Relaxed structures: NbVO5

Biaxial strain was applied to NbVO5 in the (001) plane. Positive strain is tensile. Indices refer to the conventional cell of the ordered crystal (Ama2). The atoms and the rest of the lattice relaxed, so that the only stress is the imposed one.

NbVO5 (Ama2), relaxed in r2SCAN:
{"group": "Ama2", "cell": {"a": 9.473, "b": 7.724, "c": 7.76}, "sites": [["Nb", "4b", 0.25, 0.2029, 0.3039], ["O", "4b", 0.25, 0.0462, 0.458], ["O", "8c", 0.1039, 0.3711, 0.3815], ["O", "8c", 0.1052, 0.1242, 0.1335], ["V", "4a", 0, 0, 0.0066]]}

NbVO5 (Ama2), relaxed in r2SCAN+D3(BJ)-ATM:
{"group": "Ama2", "cell": {"a": 9.47, "b": 7.692, "c": 7.737}, "sites": [["Nb", "4b", 0.25, 0.2016, 0.3046], ["O", "4b", 0.25, 0.0442, 0.4593], ["O", "8c", 0.1039, 0.3706, 0.3809], ["O", "8c", 0.1053, 0.1242, 0.1333], ["V", "4a", 0, 0, 0.0061]]}

NbVO5 (Ama2), +1.2% biaxial strain in the (001) plane, relaxed in r2SCAN:
{"group": "Ama2", "cell": {"a": 9.586, "b": 7.82, "c": 7.589}, "sites": [["Nb", "4b", 0.25, 0.206, 0.3038], ["O", "4b", 0.25, 0.0558, 0.4659], ["O", "8c", 0.1041, 0.3731, 0.3781], ["O", "8c", 0.1055, 0.1222, 0.1337], ["V", "4a", 0, 0, 0.005]]}

NbVO5 (Ama2), +1.2% biaxial strain in the (001) plane, relaxed in PBEsol:
{"group": "Ama2", "cell": {"a": 9.574, "b": 7.823, "c": 7.588}, "sites": [["Nb", "4b", 0.25, 0.207, 0.303], ["O", "4b", 0.25, 0.0567, 0.4656], ["O", "8c", 0.1041, 0.3728, 0.3782], ["O", "8c", 0.1057, 0.1221, 0.1341], ["V", "4a", 0, 0, 0.0052]]}

NbVO5 (Ama2), +2.4% biaxial strain in the (001) plane, relaxed in r2SCAN:
{"group": "Ama2", "cell": {"a": 9.699, "b": 7.912, "c": 7.417}, "sites": [["Nb", "4b", 0.25, 0.2092, 0.3035], ["O", "4b", 0.25, 0.0654, 0.4739], ["O", "8c", 0.1043, 0.375, 0.3746], ["O", "8c", 0.1057, 0.1203, 0.1341], ["V", "4a", 0, 0, 0.0035]]}

NbVO5 (Ama2), +2.4% biaxial strain in the (001) plane, relaxed in PBEsol:
{"group": "Ama2", "cell": {"a": 9.688, "b": 7.916, "c": 7.415}, "sites": [["Nb", "4b", 0.25, 0.2101, 0.3027], ["O", "4b", 0.25, 0.0661, 0.4735], ["O", "8c", 0.1043, 0.3747, 0.3748], ["O", "8c", 0.1059, 0.1203, 0.1345], ["V", "4a", 0, 0, 0.0037]]}

NbVO5 (Ama2), +3.6% biaxial strain in the (001) plane, relaxed in r2SCAN:
{"group": "Ama2", "cell": {"a": 9.813, "b": 8.005, "c": 7.24}, "sites": [["Nb", "4b", 0.25, 0.2123, 0.3032], ["O", "4b", 0.25, 0.0751, 0.4823], ["O", "8c", 0.1044, 0.3768, 0.3708], ["O", "8c", 0.1059, 0.1185, 0.1347], ["V", "4a", 0, 0, 0.0018]]}

NbVO5 (Ama2), +3.6% biaxial strain in the (001) plane, relaxed in PBEsol:
{"group": "Ama2", "cell": {"a": 9.802, "b": 8.009, "c": 7.238}, "sites": [["Nb", "4b", 0.25, 0.2131, 0.3023], ["O", "4b", 0.25, 0.0757, 0.4818], ["O", "8c", 0.1044, 0.3765, 0.3711], ["O", "8c", 0.1061, 0.1186, 0.135], ["V", "4a", 0, 0, 0.0021]]}

NbVO5 (Ama2), +3.6% biaxial strain in the (001) plane, relaxed in r2SCAN+D3(BJ)-ATM:
{"group": "Ama2", "cell": {"a": 9.81, "b": 7.972, "c": 7.212}, "sites": [["Nb", "4b", 0.25, 0.2113, 0.3041], ["O", "4b", 0.25, 0.0736, 0.4841], ["O", "8c", 0.1043, 0.3763, 0.37], ["O", "8c", 0.1061, 0.1184, 0.1345], ["V", "4a", 0, 0, 0.0013]]}

NbVO5 (Ama2), +3.6% biaxial strain in the (001) plane, other dimensions held, relaxed in r2SCAN:
{"group": "Ama2", "cell": {"a": 9.813, "b": 8.005, "c": 7.757}, "sites": [["Nb", "4b", 0.25, 0.2152, 0.2976], ["O", "4b", 0.25, 0.0692, 0.4553], ["O", "8c", 0.1046, 0.3763, 0.3836], ["O", "8c", 0.1048, 0.1216, 0.1347], ["V", "4a", 0, 0, 0.0088]]}

NbVO5 (Ama2), +3.6% biaxial strain in the (001) plane, other dimensions held, relaxed in PBEsol:
{"group": "Ama2", "cell": {"a": 9.802, "b": 8.009, "c": 7.756}, "sites": [["Nb", "4b", 0.25, 0.2162, 0.2968], ["O", "4b", 0.25, 0.07, 0.4549], ["O", "8c", 0.1047, 0.376, 0.3838], ["O", "8c", 0.1051, 0.1215, 0.1351], ["V", "4a", 0, 0, 0.009]]}
